Computed properties of Pb5HgS3Te3 (P3m1)

This crystal was built from Cd5HgS3Te3 (P3m1; itself made from CdTe by substitution) by replacing Cd by Pb.

r2SCAN: meta-GGA DFT (VASP), gave the structure
B3LYP: hybrid DFT (VASP), at the r2SCAN geometry
PBEsol: plane-wave DFT (Quantum ESPRESSO), relaxed for itself

Computing times, on virtual CPUs of a shared server
Method | k-points | One run
r2SCAN (VASP) | 6×6×1 | not given
r2SCAN (GPAW) | 6×6×1 | 18 min on 8 CPUs
PBEsol (Quantum ESPRESSO) | 6×6×1 | not given
MS2 (VASP) | 6×6×1 | not given
B3LYP (VASP) | 4×4×1 | not given
One run is the wall time to compute the 12-atom cell from scratch, at fixed geometry with those k-points, plus any analysis of its bands, orbitals and charges, which differs between methods.

The cell's proportions changed by 29% as it relaxed. A machine-learned potential finds that this structure, once disturbed, distorts and gains at least 71 meV per atom. The B3LYP k-mesh misses a band edge, which was reached by a step of 0.22 eV along the r2SCAN bands. Spin-orbit coupling is left out of the properties listed below, though the crystal holds Hg, Pb and Te. The formation energy's elemental references include the S8 molecule.

The crystal is trigonal (P3m1). Its primitive cell in POSCAR format:
Pb5HgS3Te3
1.0
2.1538 -3.7305 0
-4.3076 0 0
0 0 -28.5161
S Pb Te Hg
3 5 3 1
Direct
0.6667 0.3333 0.8669
0.6667 0.3333 0.52
0 0 0.4019
0.6667 0.3333 0.9857
0 0 0.8237
0.6667 0.3333 0.6385
0.6667 0.3333 0.3595
0 0 0.1741
0 0 0.6989
0.6667 0.3333 0.234
0 0 0.0458
0 0 0.501

Property | r2SCAN | B3LYP | PBEsol
Band gap (eV) | 0.30 | 1.07 | 0.00
Formation energy (eV/atom) | −0.330 | n/a | −0.196
Volume per atom (Å³) | 38.19 | n/a | 36.41
Harmonic-mean electron mass (m_e) | 0.141 | n/a | n/a

In r2SCAN the gap is indirect; the valence edge is mainly Te p and S p. In GPAW, r2SCAN gives a band gap of 0.42 eV.

At 0 K, the machine-learned potential PET-MAD-S 1.6 finds it unstable, with imaginary vibration at the zone centre (down to 30i cm⁻¹).